Computed properties of CuAgHgSiSe2Te2 (C2)

This crystal was modelled from Cu2ZnSiSe2Te2 (Fmm2) by replacing 50% of the Cu by Ag in an ordered pattern, then replacing Zn by Hg.

Method
The geometry is from HSE06 (VASP, 500 eV cutoff) under symmetry constraints. Values from r2SCAN (VASP), the machine-learned potential PET-OMat-S and PBEsol (VASP) follow a separate relaxation.

Computing times, on virtual CPUs of a shared Intel Xeon server
Method | k-points | One run
HSE06 (VASP) | 3×3×3 | 6 min on 16 CPUs
PBEsol (VASP) | 7×7×7 | 2.5 min on 4 CPUs
r2SCAN (VASP) | 7×7×7 | 5.6 min on 16 CPUs
PET-OMat-S | n/a | under 1 s on 1 CPU
One run is the wall time to compute the 8-atom cell from scratch, at fixed geometry with those k-points, plus any analysis of its bands, orbitals and charges, which differs between methods. Semilocal runs correct the energies, forces and stresses of HSE06 (VASP) for a coarse k-mesh, and a single run's time leaves them out.

Spin-orbit coupling is left out of the properties listed below, though the crystal holds Hg and Te. The HSE06 k-mesh is coarse, which can put its gap about 0.05 eV off. The density of states is a broadened average over interpolated bands, and can be 20% or more from the value at the Fermi level itself.

Structure
The crystal is monoclinic (C2). Its primitive cell in POSCAR format:
CuAgHgSiSe2Te2
1.0
0.0281 4.3288 5.8602
4.2731 0.0276 5.8602
4.3012 4.3564 0
Si Ag Cu Hg Se Te
1 1 1 1 2 2
Direct
0.2774 0.2774 0.7226
0.5015 0.5015 0.9985
0.0014 0.0014 0.4986
0.7558 0.7558 0.2442
0.6231 0.1538 0.4053
0.1538 0.6231 0.8178
0.3472 0.9286 0.0966
0.9286 0.3472 0.6275

Properties
Property | HSE06 | r2SCAN | PET-OMat-S | PBEsol
Band gap (eV) | 0.82 | 0.17 | n/a | 0.00
Formation energy (eV/atom) | −0.294 | −0.227 | −0.182 | −0.153
Volume per atom (Å³) | 27.10 | 26.95 | 27.71 | 26.23
Bulk modulus (GPa) | n/a | n/a | 45 | n/a
Density of states at E_F (states/eV per atom) | n/a | n/a | n/a | 0.08

Stability
At 0 K, PET-OMat-S finds no imaginary vibration in a supercell of 64 atoms.